Relaxed structures: CdGeAs2

In CdGeAs2, one Cd atom in 10 was replaced by Nb or Ru. All runs used one cell of 40 atoms, in which the atoms and the lattice relaxed.

Nb substituting for Cd in CdGeAs2 (I-42d), 1 in 10, spin-polarized, relaxed in r2SCAN:
{"group": "I-4", "cell": {"a": 13.328, "c": 11.373}, "sites": [["As", "8g", 0.0383, 0.6432, 0.6236], ["As", "8g", 0.0407, 0.1539, 0.3793], ["As", "8g", 0.0553, 0.1403, 0.8779], ["As", "8g", 0.0628, 0.6555, 0.1259], ["As", "8g", 0.24, 0.2457, 0.629], ["Cd", "2c", 0, 0.5, 0.25], ["Cd", "8g", 0.0968, 0.8003, 0.747], ["Cd", "8g", 0.1, 0.3013, 0.0031], ["Ge", "2a", 0, 0, 0], ["Ge", "2d", 0, 0.5, 0.75], ["Ge", "8g", 0.1011, 0.2986, 0.5014], ["Ge", "8g", 0.1014, 0.8015, 0.2478], ["Nb", "2b", 0, 0, 0.5]]}

Nb substituting for Cd in CdGeAs2 (I-42d), 1 in 10, spin-polarized, relaxed in PBEsol:
{"group": "I-4", "cell": {"a": 13.236, "c": 11.397}, "sites": [["As", "8g", 0.0399, 0.6441, 0.6242], ["As", "8g", 0.0405, 0.1531, 0.3813], ["As", "8g", 0.0549, 0.1415, 0.8779], ["As", "8g", 0.0616, 0.6543, 0.1251], ["As", "8g", 0.242, 0.2466, 0.6305], ["Cd", "2c", 0, 0.5, 0.25], ["Cd", "8g", 0.0962, 0.8019, 0.746], ["Cd", "8g", 0.1003, 0.3014, 0.0031], ["Ge", "2a", 0, 0, 0], ["Ge", "2d", 0, 0.5, 0.75], ["Ge", "8g", 0.101, 0.8008, 0.2473], ["Ge", "8g", 0.1017, 0.2988, 0.503], ["Nb", "2b", 0, 0, 0.5]]}

Nb substituting for Cd in CdGeAs2 (I-42d), 1 in 10, spin-polarized, relaxed in r2SCAN+D3(BJ):
{"group": "I-4", "cell": {"a": 13.263, "c": 11.3}, "sites": [["As", "8g", 0.0384, 0.6433, 0.6237], ["As", "8g", 0.0408, 0.1545, 0.3793], ["As", "8g", 0.0553, 0.1402, 0.8778], ["As", "8g", 0.0627, 0.6554, 0.1258], ["As", "8g", 0.2401, 0.2458, 0.6291], ["Cd", "2c", 0, 0.5, 0.25], ["Cd", "8g", 0.0968, 0.8006, 0.7469], ["Cd", "8g", 0.1001, 0.3013, 0.0031], ["Ge", "2a", 0, 0, 0], ["Ge", "2d", 0, 0.5, 0.75], ["Ge", "8g", 0.1012, 0.2988, 0.5016], ["Ge", "8g", 0.1013, 0.8013, 0.2478], ["Nb", "2b", 0, 0, 0.5]]}

Ru substituting for Cd in CdGeAs2 (I-42d), 1 in 10, relaxed in r2SCAN:
{"group": "I-4", "cell": {"a": 13.287, "c": 11.35}, "sites": [["As", "8g", 0.0373, 0.6443, 0.6241], ["As", "8g", 0.0411, 0.1462, 0.3909], ["As", "8g", 0.0553, 0.1402, 0.8773], ["As", "8g", 0.0641, 0.6561, 0.1276], ["As", "8g", 0.2418, 0.2444, 0.6306], ["Cd", "2c", 0, 0.5, 0.25], ["Cd", "8g", 0.0966, 0.8026, 0.7458], ["Cd", "8g", 0.0987, 0.3029, 0.0026], ["Ge", "2a", 0, 0, 0], ["Ge", "2d", 0, 0.5, 0.75], ["Ge", "8g", 0.0983, 0.8035, 0.2511], ["Ge", "8g", 0.1035, 0.2975, 0.5032], ["Ru", "2b", 0, 0, 0.5]]}

Ru substituting for Cd in CdGeAs2 (I-42d), 1 in 10, relaxed in PBEsol:
{"group": "I-4", "cell": {"a": 13.203, "c": 11.361}, "sites": [["As", "8g", 0.0385, 0.6452, 0.6242], ["As", "8g", 0.042, 0.145, 0.3911], ["As", "8g", 0.0548, 0.1415, 0.8774], ["As", "8g", 0.0628, 0.6553, 0.1272], ["As", "8g", 0.2434, 0.2446, 0.6311], ["Cd", "2c", 0, 0.5, 0.25], ["Cd", "8g", 0.0966, 0.8028, 0.746], ["Cd", "8g", 0.0988, 0.3031, 0.0024], ["Ge", "2a", 0, 0, 0], ["Ge", "2d", 0, 0.5, 0.75], ["Ge", "8g", 0.0975, 0.8034, 0.2509], ["Ge", "8g", 0.1039, 0.2974, 0.5034], ["Ru", "2b", 0, 0, 0.5]]}

Ru substituting for Cd in CdGeAs2 (I-42d), 1 in 10, relaxed in r2SCAN+D3(BJ):
{"group": "I-4", "cell": {"a": 13.222, "c": 11.258}, "sites": [["As", "8g", 0.0372, 0.6444, 0.6241], ["As", "8g", 0.0412, 0.1468, 0.3912], ["As", "8g", 0.0554, 0.1401, 0.877], ["As", "8g", 0.0636, 0.6562, 0.1276], ["As", "8g", 0.2419, 0.2446, 0.6307], ["Cd", "2c", 0, 0.5, 0.25], ["Cd", "8g", 0.0968, 0.803, 0.7454], ["Cd", "8g", 0.099, 0.3027, 0.0022], ["Ge", "2a", 0, 0, 0], ["Ge", "2d", 0, 0.5, 0.75], ["Ge", "8g", 0.098, 0.8033, 0.2515], ["Ge", "8g", 0.1036, 0.2979, 0.5029], ["Ru", "2b", 0, 0, 0.5]]}

Ru substituting for Cd in CdGeAs2 (I-42d), 1 in 10, relaxed in HSE06:
{"group": "I-4", "cell": {"a": 13.305, "c": 11.313}, "sites": [["As", "8g", 0.0369, 0.6441, 0.6238], ["As", "8g", 0.0406, 0.147, 0.3925], ["As", "8g", 0.0556, 0.1395, 0.8765], ["As", "8g", 0.0635, 0.6567, 0.128], ["As", "8g", 0.2415, 0.2452, 0.6306], ["Cd", "2c", 0, 0.5, 0.25], ["Cd", "8g", 0.0963, 0.8033, 0.7443], ["Cd", "8g", 0.0992, 0.3022, 0.0021], ["Ge", "2a", 0, 0, 0], ["Ge", "2d", 0, 0.5, 0.75], ["Ge", "8g", 0.0983, 0.8034, 0.2525], ["Ge", "8g", 0.1036, 0.2982, 0.5026], ["Ru", "2b", 0, 0, 0.5]]}
